Relaxed structures: TiNbSi2As2

In TiNbSi2As2, every Ti atom was replaced by Zr, Hf or Ta. Each began in the structure of TiNbSi2As2, and the atoms and the lattice relaxed within its symmetry.

TiNbSi2As2 (P4mm), relaxed in WC (GPAW):
{"group": "P4mm", "cell": {"a": 3.465, "c": 7.839}, "sites": [["As", "1a", 0, 0, 0.3481], ["As", "1b", 0.5, 0.5, 0.1243], ["Nb", "1b", 0.5, 0.5, 0.4855], ["Si", "2c", 0, 0.5, 0.7453], ["Ti", "1a", 0, 0, 0.0006]]}

TiNbSi2As2 (P4mm), relaxed in r2SCAN+SOC (our DFT code):
{"group": "P4mm", "cell": {"a": 3.482, "c": 7.883}, "sites": [["As", "1a", 0, 0, 0.3494], ["As", "1b", 0.5, 0.5, 0.1231], ["Nb", "1b", 0.5, 0.5, 0.4856], ["Si", "2c", 0, 0.5, 0.7451], ["Ti", "1a", 0, 0, 0.0009]]}

TiNbSi2As2 (P4mm), relaxed in MS1 (VASP):
{"group": "P4mm", "cell": {"a": 3.472, "c": 7.863}, "sites": [["As", "1a", 0, 0, 0.3465], ["As", "1b", 0.5, 0.5, 0.1269], ["Nb", "1b", 0.5, 0.5, 0.4846], ["Si", "2c", 0, 0.5, 0.7445], ["Ti", "1a", 0, 0, 0.0021]]}

TiNbSi2As2 (P4mm), relaxed in rev-vdW-DF2 (CP2K):
{"group": "P4mm", "cell": {"a": 3.5, "c": 7.906}, "sites": [["As", "1a", 0, 0, 0.349], ["As", "1b", 0.5, 0.5, 0.1229], ["Nb", "1b", 0.5, 0.5, 0.4863], ["Si", "2c", 0, 0.5, 0.7454], ["Ti", "1a", 0, 0, 0.0002]]}

ZrNbSi2As2 (P4mm), relaxed in PBEsol (our DFT code):
{"group": "P4mm", "cell": {"a": 3.519, "c": 8.09}, "sites": [["As", "1a", 0, 0, 0.3565], ["As", "1b", 0.5, 0.5, 0.1381], ["Nb", "1b", 0.5, 0.5, 0.4845], ["Si", "2c", 0, 0.5, 0.734], ["Zr", "1a", 0, 0, 0.002]]}

ZrNbSi2As2 (P4mm), relaxed in MS1 (VASP):
{"group": "P4mm", "cell": {"a": 3.535, "c": 8.136}, "sites": [["As", "1a", 0, 0, 0.3553], ["As", "1b", 0.5, 0.5, 0.1412], ["Nb", "1b", 0.5, 0.5, 0.4842], ["Si", "2c", 0, 0.5, 0.7331], ["Zr", "1a", 0, 0, 0.0024]]}

ZrNbSi2As2 (P4mm), relaxed in rev-vdW-DF2 (CP2K):
{"group": "P4mm", "cell": {"a": 3.566, "c": 8.158}, "sites": [["As", "1a", 0, 0, 0.3573], ["As", "1b", 0.5, 0.5, 0.1361], ["Nb", "1b", 0.5, 0.5, 0.4853], ["Si", "2c", 0, 0.5, 0.7344], ["Zr", "1a", 0, 0, 0.0016]]}

HfNbSi2As2 (P4mm), relaxed in PBEsol (our DFT code):
{"group": "P4mm", "cell": {"a": 3.512, "c": 8.035}, "sites": [["As", "1a", 0, 0, 0.355], ["As", "1b", 0.5, 0.5, 0.1361], ["Hf", "1a", 0, 0, 0.002], ["Nb", "1b", 0.5, 0.5, 0.4845], ["Si", "2c", 0, 0.5, 0.7358]]}

HfNbSi2As2 (P4mm), relaxed in WC (GPAW):
{"group": "P4mm", "cell": {"a": 3.522, "c": 8.05}, "sites": [["As", "1a", 0, 0, 0.3554], ["As", "1b", 0.5, 0.5, 0.1361], ["Hf", "1a", 0, 0, 0.0022], ["Nb", "1b", 0.5, 0.5, 0.4845], ["Si", "2c", 0, 0.5, 0.7355]]}

HfNbSi2As2 (P4mm), relaxed in r2SCAN+SOC (our DFT code):
{"group": "P4mm", "cell": {"a": 3.54, "c": 8.082}, "sites": [["As", "1a", 0, 0, 0.3564], ["As", "1b", 0.5, 0.5, 0.1337], ["Hf", "1a", 0, 0, 0.0026], ["Nb", "1b", 0.5, 0.5, 0.4846], ["Si", "2c", 0, 0.5, 0.7359]]}

HfNbSi2As2 (P4mm), relaxed in MS1 (VASP):
{"group": "P4mm", "cell": {"a": 3.522, "c": 8.059}, "sites": [["As", "1a", 0, 0, 0.3533], ["As", "1b", 0.5, 0.5, 0.1376], ["Hf", "1a", 0, 0, 0.0025], ["Nb", "1b", 0.5, 0.5, 0.4842], ["Si", "2c", 0, 0.5, 0.7358]]}

HfNbSi2As2 (P4mm), relaxed in HSE06 (our DFT code):
{"group": "P4mm", "cell": {"a": 3.526, "c": 8.06}, "sites": [["As", "1a", 0, 0, 0.3545], ["As", "1b", 0.5, 0.5, 0.1379], ["Hf", "1a", 0, 0, 0.0031], ["Nb", "1b", 0.5, 0.5, 0.4842], ["Si", "2c", 0, 0.5, 0.7347]]}

HfNbSi2As2 (P4mm), relaxed in rev-vdW-DF2 (CP2K):
{"group": "P4mm", "cell": {"a": 3.558, "c": 8.097}, "sites": [["As", "1a", 0, 0, 0.3558], ["As", "1b", 0.5, 0.5, 0.1339], ["Hf", "1a", 0, 0, 0.0019], ["Nb", "1b", 0.5, 0.5, 0.4852], ["Si", "2c", 0, 0.5, 0.7362]]}

TaNbSi2As2 (P4mm), relaxed in PBEsol (our DFT code):
{"group": "P4mm", "cell": {"a": 3.475, "c": 7.864}, "sites": [["As", "1a", 0, 0, 0.3529], ["As", "1b", 0.5, 0.5, 0.1299], ["Nb", "1b", 0.5, 0.5, 0.4871], ["Si", "2c", 0, 0.5, 0.7417], ["Ta", "1a", 0, 0, 0.9958]]}

TaNbSi2As2 (P4mm), relaxed in WC (GPAW):
{"group": "P4mm", "cell": {"a": 3.485, "c": 7.879}, "sites": [["As", "1a", 0, 0, 0.3531], ["As", "1b", 0.5, 0.5, 0.1302], ["Nb", "1b", 0.5, 0.5, 0.4869], ["Si", "2c", 0, 0.5, 0.7415], ["Ta", "1a", 0, 0, 0.9959]]}

TaNbSi2As2 (P4mm), relaxed in r2SCAN+SOC (our DFT code):
{"group": "P4mm", "cell": {"a": 3.501, "c": 7.902}, "sites": [["As", "1a", 0, 0, 0.3546], ["As", "1b", 0.5, 0.5, 0.1275], ["Nb", "1b", 0.5, 0.5, 0.4873], ["Si", "2c", 0, 0.5, 0.7421], ["Ta", "1a", 0, 0, 0.9956]]}

TaNbSi2As2 (P4mm), relaxed in MS1 (VASP):
{"group": "P4mm", "cell": {"a": 3.483, "c": 7.877}, "sites": [["As", "1a", 0, 0, 0.3511], ["As", "1b", 0.5, 0.5, 0.1309], ["Nb", "1b", 0.5, 0.5, 0.4867], ["Si", "2c", 0, 0.5, 0.7422], ["Ta", "1a", 0, 0, 0.996]]}

TaNbSi2As2 (P4mm), relaxed in HSE06 (our DFT code):
{"group": "P4mm", "cell": {"a": 3.492, "c": 7.843}, "sites": [["As", "1a", 0, 0, 0.3516], ["As", "1b", 0.5, 0.5, 0.1318], ["Nb", "1b", 0.5, 0.5, 0.4857], ["Si", "2c", 0, 0.5, 0.7415], ["Ta", "1a", 0, 0, 0.9972]]}

TaNbSi2As2 (P4mm), relaxed in rev-vdW-DF2 (CP2K):
{"group": "P4mm", "cell": {"a": 3.519, "c": 7.933}, "sites": [["As", "1a", 0, 0, 0.354], ["As", "1b", 0.5, 0.5, 0.1284], ["Nb", "1b", 0.5, 0.5, 0.4878], ["Si", "2c", 0, 0.5, 0.7419], ["Ta", "1a", 0, 0, 0.9953]]}

ZrNbSi2As2 (P4mm), held on the lattice of TiNbSi2As2, relaxed in r2SCAN (our DFT code):
{"group": "P4mm", "cell": {"a": 3.482, "c": 7.884}, "sites": [["As", "1a", 0, 0, 0.3571], ["As", "1b", 0.5, 0.5, 0.1368], ["Nb", "1b", 0.5, 0.5, 0.4833], ["Si", "2c", 0, 0.5, 0.7346], ["Zr", "1a", 0, 0, 0.0029]]}

ZrNbSi2As2 (P4mm), held on the lattice of TiNbSi2As2, relaxed in PBEsol (our DFT code):
{"group": "P4mm", "cell": {"a": 3.456, "c": 7.825}, "sites": [["As", "1a", 0, 0, 0.3559], ["As", "1b", 0.5, 0.5, 0.1376], ["Nb", "1b", 0.5, 0.5, 0.4833], ["Si", "2c", 0, 0.5, 0.735], ["Zr", "1a", 0, 0, 0.0024]]}

ZrNbSi2As2 (P4mm), held on the lattice of TiNbSi2As2, relaxed in WC (GPAW):
{"group": "P4mm", "cell": {"a": 3.465, "c": 7.84}, "sites": [["As", "1a", 0, 0, 0.3559], ["As", "1b", 0.5, 0.5, 0.1374], ["Nb", "1b", 0.5, 0.5, 0.4834], ["Si", "2c", 0, 0.5, 0.7351], ["Zr", "1a", 0, 0, 0.0024]]}

ZrNbSi2As2 (P4mm), held on the lattice of TiNbSi2As2, relaxed in r2SCAN+SOC (our DFT code):
{"group": "P4mm", "cell": {"a": 3.482, "c": 7.883}, "sites": [["As", "1a", 0, 0, 0.357], ["As", "1b", 0.5, 0.5, 0.1368], ["Nb", "1b", 0.5, 0.5, 0.4832], ["Si", "2c", 0, 0.5, 0.7346], ["Zr", "1a", 0, 0, 0.0029]]}

ZrNbSi2As2 (P4mm), held on the lattice of TiNbSi2As2, relaxed in MS1 (VASP):
{"group": "P4mm", "cell": {"a": 3.472, "c": 7.865}, "sites": [["As", "1a", 0, 0, 0.355], ["As", "1b", 0.5, 0.5, 0.1402], ["Nb", "1b", 0.5, 0.5, 0.4831], ["Si", "2c", 0, 0.5, 0.7341], ["Zr", "1a", 0, 0, 0.0026]]}

ZrNbSi2As2 (P4mm), held on the lattice of TiNbSi2As2, relaxed in HSE06 (our DFT code):
{"group": "P4mm", "cell": {"a": 3.463, "c": 7.835}, "sites": [["As", "1a", 0, 0, 0.3548], ["As", "1b", 0.5, 0.5, 0.1392], ["Nb", "1b", 0.5, 0.5, 0.4832], ["Si", "2c", 0, 0.5, 0.7345], ["Zr", "1a", 0, 0, 0.0029]]}

ZrNbSi2As2 (P4mm), held on the lattice of TiNbSi2As2, relaxed in rev-vdW-DF2 (CP2K):
{"group": "P4mm", "cell": {"a": 3.5, "c": 7.905}, "sites": [["As", "1a", 0, 0, 0.3565], ["As", "1b", 0.5, 0.5, 0.1362], ["Nb", "1b", 0.5, 0.5, 0.4841], ["Si", "2c", 0, 0.5, 0.7352], ["Zr", "1a", 0, 0, 0.002]]}
